Computed properties of Ta3V3CN2 (P3m1)

Ta3V3CN2 was modelled from Ta3Nb3CN2 (P3m1; itself made from Nb2N by substitution) by replacing Nb by V.

How was it computed?
r2SCAN: meta-GGA DFT, gave the structure
HSE06: hybrid DFT, relaxed for itself

Computing times, on virtual CPUs of a shared AMD EPYC server
Method | k-points | One run
r2SCAN | 13×13×3 | 62 s on 1 CPU
r2SCAN+SOC | 13×13×3 | 2.5 min on 4 CPUs
HSE06 | 12×12×3 | 80 s on 6 CPUs
One run is the wall time to compute the 9-atom cell from scratch, at fixed geometry with those k-points, plus any analysis of its bands, orbitals and charges, which differs between methods.

The formation energy's elemental references include diamond-cubic C. The resistivity is only the part that phonons cause in a perfect, ordered crystal, by the Boltzmann equation with harmonic phonons and no thermal expansion. In tests, half of 74 compounds measured 1.1 to 2 times r2SCAN's value, or 1.2 to 2.1 times PBEsol's, in part from their defects. A quarter measured more, carbides often several times as much, and a few about a third less than was computed. Spin-orbit coupling is left out, and can matter with Ta: in tests with Ta, W, Re, Ir and Pt, leaving it out put the resistivity 4 to 36% low. The mean over directions is the inverse of the mean conductivity, and is near a polycrystal's value. HSE06 tends to make a metal's bands too wide and its moments too large, so a GGA is often nearer to measurement.

Where are the atoms?
data_Ta3V3CN2
_symmetry_space_group_name_H-M 'P3m1'
_symmetry_Int_Tables_number 156
_cell_length_a 3
_cell_length_b 3
_cell_length_c 13.97
_cell_angle_alpha 90
_cell_angle_beta 90
_cell_angle_gamma 120
loop_
_atom_site_label
_atom_site_fract_x
_atom_site_fract_y
_atom_site_fract_z
C1 0 0 0.1612
N1 0 0 0.4955
N2 0 0 0.827
V1 0.6667 0.3333 0.084
V2 0.6667 0.3333 0.4205
V3 0.6667 0.3333 0.7516
Ta1 0.3333 0.6667 0.2546
Ta2 0.3333 0.6667 0.5873
Ta3 0.3333 0.6667 0.9182

What is known of its stability?
At 0 K, r2SCAN finds no imaginary vibration in a supercell of 450 atoms.

What does the calculation predict?
Property | Method and value
Formation energy (eV/atom) | r2SCAN gives −0.833, HSE06 gives −0.832
Volume per atom (Å³) | r2SCAN gives 12.10, HSE06 gives 11.93
Resistivity from phonons at 300 K (mean over directions), in μΩ cm | r2SCAN gives 29.4

It has no band gap in r2SCAN, and the states at the Fermi level are mainly V d and Ta d. It has none in HSE06 either.